Relaxed structures: Sc6CoAg2

One point defect at a time was put into Sc6CoAg2: Sc vacancy (site 4 of 4); Ag vacancy. The perfect cell has 27 atoms. Its lattice was held, and the atoms relaxed.

Sc6CoAg2 (Amm2), relaxed in r2SCAN:
{"group": "Amm2", "cell": {"a": 3.391, "b": 14.214, "c": 7.801}, "sites": [["Ag", "4e", 0.5, 0.1647, 0.096], ["Co", "2a", 0, 0, 0.6401], ["Sc", "2a", 0, 0, 0.9993], ["Sc", "2b", 0.5, 0, 0.3826], ["Sc", "4d", 0, 0.2008, 0.3907], ["Sc", "4e", 0.5, 0.1234, 0.7151]]}

Sc6CoAg2 (Amm2), relaxed in PBEsol:
{"group": "Amm2", "cell": {"a": 3.318, "b": 14.072, "c": 7.735}, "sites": [["Ag", "4e", 0.5, 0.165, 0.0948], ["Co", "2a", 0, 0, 0.6372], ["Sc", "2a", 0, 0, 0.0001], ["Sc", "2b", 0.5, 0, 0.3814], ["Sc", "4d", 0, 0.1986, 0.3916], ["Sc", "4e", 0.5, 0.1247, 0.7171]]}

Sc6CoAg2 (Amm2), relaxed in r2SCAN+rVV10:
{"group": "Amm2", "cell": {"a": 3.396, "b": 14.155, "c": 7.731}, "sites": [["Ag", "4e", 0.5, 0.1649, 0.0964], ["Co", "2a", 0, 0, 0.6383], ["Sc", "2a", 0, 0, 0.9998], ["Sc", "2b", 0.5, 0, 0.3803], ["Sc", "4d", 0, 0.2006, 0.3913], ["Sc", "4e", 0.5, 0.1234, 0.7159]]}

A neutral Sc vacancy (site 4 of 4) in Sc6CoAg2 (Amm2), 27-atom cell, relaxed in r2SCAN (doubtful: the result may have an error that comes from the set-up or the analysis):
26
Lattice="0 0 -7.801 0 -7.107 -3.9005 -10.172 0 0" pbc="T T T"
Sc -10.069 -6.786 -11.498
Sc -6.884 -6.786 -11.498
Sc -4.882 -5.516 -9.448
Sc -1.899 -5.516 -9.448
Co -9.991 -6.779 -8.831
Co -6.962 -6.779 -8.831
Ag -5.481 -2.142 -8.561
Ag -1.301 -2.142 -8.561
Ag -8.477 -2.156 -8.543
Sc -3.391 -0.261 -7.715
Sc -10.084 -4.409 -7.415
Sc -6.869 -4.409 -7.415
Sc -3.391 -3.767 -7.172
Sc -5.095 -7.026 -6.78
Sc -1.686 -7.026 -6.78
Sc -8.477 -1.785 -5.642
Sc -5.332 -1.745 -5.426
Sc -1.449 -1.745 -5.426
Ag -8.477 -4.751 -5.034
Co -3.391 -0.414 -4.899
Ag -4.88 -4.764 -4.662
Ag -1.901 -4.764 -4.662
Sc -10.068 -3.391 -2.964
Sc -6.885 -3.391 -2.964
Sc -3.391 -2.744 -2.874
Sc -8.477 -0.277 -2.94

A neutral Sc vacancy (site 4 of 4) in Sc6CoAg2 (Amm2), 27-atom cell, relaxed in PBEsol (doubtful: the result may have an error that comes from the set-up or the analysis):
26
Lattice="0 0 -7.7353 0 -7.0359 -3.8677 -9.9554 0 0" pbc="T T T"
Sc -9.864 -6.738 -11.413
Sc -6.728 -6.738 -11.413
Sc -4.8 -5.444 -9.371
Sc -1.837 -5.444 -9.371
Co -9.702 -6.684 -8.787
Co -6.89 -6.684 -8.787
Ag -8.296 -2.15 -8.458
Ag -5.356 -2.139 -8.486
Ag -1.28 -2.139 -8.486
Sc -3.318 -0.239 -7.66
Sc -9.874 -4.371 -7.325
Sc -6.718 -4.371 -7.325
Sc -3.318 -3.783 -7.104
Sc -4.996 -6.949 -6.718
Sc -1.641 -6.949 -6.718
Sc -8.296 -1.803 -5.593
Sc -5.214 -1.725 -5.387
Sc -1.423 -1.725 -5.387
Ag -8.296 -4.732 -4.974
Co -3.318 -0.375 -4.833
Ag -4.78 -4.712 -4.627
Ag -1.857 -4.712 -4.627
Sc -9.861 -3.332 -2.955
Sc -6.732 -3.332 -2.955
Sc -8.296 -0.279 -2.902
Sc -3.318 -2.707 -2.85

A neutral Sc vacancy (site 4 of 4) in Sc6CoAg2 (Amm2), 27-atom cell, relaxed in r2SCAN+rVV10 (doubtful: the result may have an error that comes from the set-up or the analysis):
26
Lattice="0 0 -7.7308 0 -7.0776 -3.8654 -10.1874 0 0" pbc="T T T"
Sc -10.084 -6.757 -11.403
Sc -6.895 -6.757 -11.403
Sc -4.885 -5.485 -9.368
Sc -1.907 -5.485 -9.368
Co -10.001 -6.74 -8.756
Co -6.978 -6.74 -8.756
Ag -8.49 -2.155 -8.464
Ag -5.498 -2.131 -8.489
Ag -1.294 -2.131 -8.489
Sc -3.396 -0.262 -7.651
Sc -10.102 -4.388 -7.335
Sc -6.877 -4.388 -7.335
Sc -3.396 -3.744 -7.103
Sc -5.107 -6.996 -6.709
Sc -1.684 -6.996 -6.709
Sc -8.49 -1.781 -5.598
Sc -5.351 -1.74 -5.377
Sc -1.441 -1.74 -5.377
Ag -8.49 -4.738 -4.987
Co -3.396 -0.42 -4.847
Ag -4.887 -4.745 -4.627
Ag -1.904 -4.745 -4.627
Sc -10.079 -3.386 -2.936
Sc -6.9 -3.386 -2.936
Sc -8.49 -0.281 -2.909
Sc -3.396 -2.732 -2.848

A neutral Ag vacancy in Sc6CoAg2 (Amm2), 27-atom cell, relaxed in r2SCAN (doubtful: the result may have an error that comes from the set-up or the analysis):
26
Lattice="0 0 -7.801 0 -7.107 -3.9005 -10.172 0 0" pbc="T T T"
Sc -5.027 -5.375 -9.469
Sc -1.754 -5.375 -9.469
Sc -8.477 -5.17 -9.248
Co -10.116 -7.006 -8.975
Co -6.837 -7.006 -8.975
Ag -8.477 -2.282 -8.669
Ag -5.55 -2.367 -8.533
Ag -1.231 -2.367 -8.533
Sc -3.391 -0.266 -7.815
Sc -3.391 -4.017 -7.146
Sc -5.091 -7.093 -6.867
Sc -1.691 -7.093 -6.867
Sc -6.782 -4.418 -6.638
Sc 0.001 -4.418 -6.638
Sc -8.477 -1.667 -5.837
Sc -5.178 -1.736 -5.552
Sc -1.603 -1.736 -5.552
Co -3.391 -0.128 -5.029
Ag -4.808 -4.78 -4.623
Ag -1.973 -4.78 -4.623
Sc -10.152 -6.858 -3.901
Sc -6.801 -6.858 -3.901
Sc -10.158 -3.078 -3.294
Sc -6.795 -3.078 -3.294
Sc -8.477 -0.212 -3.006
Sc -3.391 -2.681 -2.795

A neutral Ag vacancy in Sc6CoAg2 (Amm2), 27-atom cell, relaxed in PBEsol (doubtful: the result may have an error that comes from the set-up or the analysis):
26
Lattice="0 0 -7.7353 0 -7.0359 -3.8677 -9.9554 0 0" pbc="T T T"
Sc -4.944 -5.293 -9.394
Sc -1.693 -5.293 -9.394
Sc -8.296 -5.125 -9.212
Co -9.908 -6.962 -8.87
Co -6.684 -6.962 -8.87
Ag -8.296 -2.268 -8.574
Ag -5.411 -2.345 -8.459
Ag -1.226 -2.345 -8.459
Sc -3.318 -0.241 -7.757
Sc -3.318 -4.06 -7.06
Sc -4.995 -7.034 -6.812
Sc -1.642 -7.034 -6.812
Sc -6.637 -4.371 -6.607
Sc 0 -4.371 -6.607
Sc -8.296 -1.671 -5.768
Sc -5.041 -1.739 -5.528
Sc -1.596 -1.739 -5.528
Co -3.318 -0.087 -4.959
Ag -4.723 -4.729 -4.571
Ag -1.914 -4.729 -4.571
Sc -9.947 -6.816 -3.877
Sc -6.645 -6.816 -3.877
Sc -9.943 -2.983 -3.262
Sc -6.649 -2.983 -3.262
Sc -8.296 -0.172 -2.975
Sc -3.318 -2.657 -2.79

A neutral Ag vacancy in Sc6CoAg2 (Amm2), 27-atom cell, relaxed in r2SCAN+rVV10 (doubtful: the result may have an error that comes from the set-up or the analysis):
26
Lattice="0 0 -7.7308 0 -7.0776 -3.8654 -10.1874 0 0" pbc="T T T"
Sc -5.027 -5.35 -9.387
Sc -1.765 -5.35 -9.387
Sc -8.49 -5.145 -9.166
Co -10.134 -6.968 -8.881
Co -6.845 -6.968 -8.881
Ag -8.49 -2.282 -8.589
Ag -5.567 -2.353 -8.464
Ag -1.224 -2.353 -8.464
Sc -3.396 -0.272 -7.742
Sc -3.396 -3.976 -7.085
Sc -5.097 -7.062 -6.79
Sc -1.694 -7.062 -6.79
Sc -10.18 -4.4 -6.581
Sc -6.799 -4.4 -6.581
Sc -8.49 -1.661 -5.788
Sc -5.199 -1.732 -5.505
Sc -1.593 -1.732 -5.505
Co -3.396 -0.148 -4.972
Ag -4.81 -4.763 -4.587
Ag -1.982 -4.763 -4.587
Sc -10.16 -6.818 -3.868
Sc -6.819 -6.818 -3.868
Sc -10.166 -3.076 -3.269
Sc -6.813 -3.076 -3.269
Sc -8.49 -0.221 -2.968
Sc -3.396 -2.672 -2.786
